Relaxed structures: SnGe2Si5

One point defect at a time was put into SnGe2Si5: Sn-on-Si antisite (site 1 of 5); Ge-on-Sn antisite. The perfect cell has 32 atoms. Its lattice was held, and the atoms relaxed.

SnGe2Si5 (R3m), relaxed in PBE (GPAW):
{"group": "R3m", "cell": {"a": 4.022, "c": 39.467}, "sites": [["Ge", "3a", 0, 0, 0.3114], ["Ge", "3a", 0, 0, 0.3747], ["Si", "3a", 0, 0, 0.0613], ["Si", "3a", 0, 0, 0.1209], ["Si", "3a", 0, 0, 0.5646], ["Si", "3a", 0, 0, 0.6247], ["Si", "3a", 0, 0, 0.8794], ["Sn", "3a", 0, 0, 0.8131]]}

A neutral Sn-on-Si antisite (site 1 of 5) in SnGe2Si5 (R3m), 32-atom cell, relaxed in PBE (GPAW):
{"group": "R3m", "cell": {"a": 8.044, "c": 39.467}, "sites": [["Ge", "3a", 0, 0, 0.3111], ["Ge", "3a", 0, 0, 0.3743], ["Ge", "9b", 0.0022, 0.5011, 0.3106], ["Ge", "9b", 0.0158, 0.5079, 0.3732], ["Si", "3a", 0, 0, 0.1266], ["Si", "3a", 0, 0, 0.5649], ["Si", "3a", 0, 0, 0.624], ["Si", "3a", 0, 0, 0.8794], ["Si", "9b", 0, 0.5, 0.6245], ["Si", "9b", 0.0001, 0.5, 0.5645], ["Si", "9b", 0.167, 0.334, 0.3942], ["Si", "9b", 0.1671, 0.3343, 0.4538], ["Si", "9b", 0.1679, 0.3357, 0.2133], ["Sn", "3a", 0, 0, 0.0623], ["Sn", "3a", 0, 0, 0.8131], ["Sn", "9b", 0.17, 0.3399, 0.1473]]}

A neutral Ge-on-Sn antisite in SnGe2Si5 (R3m), 32-atom cell, relaxed in PBE (GPAW):
{"group": "R3m", "cell": {"a": 8.044, "c": 39.467}, "sites": [["Ge", "3a", 0, 0, 0.3115], ["Ge", "3a", 0, 0, 0.3759], ["Ge", "3a", 0, 0, 0.8126], ["Ge", "9b", 0.0002, 0.5001, 0.3113], ["Ge", "9b", 0.0003, 0.5001, 0.3747], ["Si", "3a", 0, 0, 0.0612], ["Si", "3a", 0, 0, 0.1208], ["Si", "3a", 0, 0, 0.5644], ["Si", "3a", 0, 0, 0.6245], ["Si", "3a", 0, 0, 0.8762], ["Si", "9b", 0.0004, 0.5002, 0.8793], ["Si", "9b", 0.0013, 0.5007, 0.6243], ["Si", "9b", 0.0018, 0.5009, 0.5639], ["Si", "9b", 0.1681, 0.3362, 0.3956], ["Si", "9b", 0.1736, 0.3471, 0.4557], ["Sn", "9b", 0.1667, 0.3335, 0.1463]]}
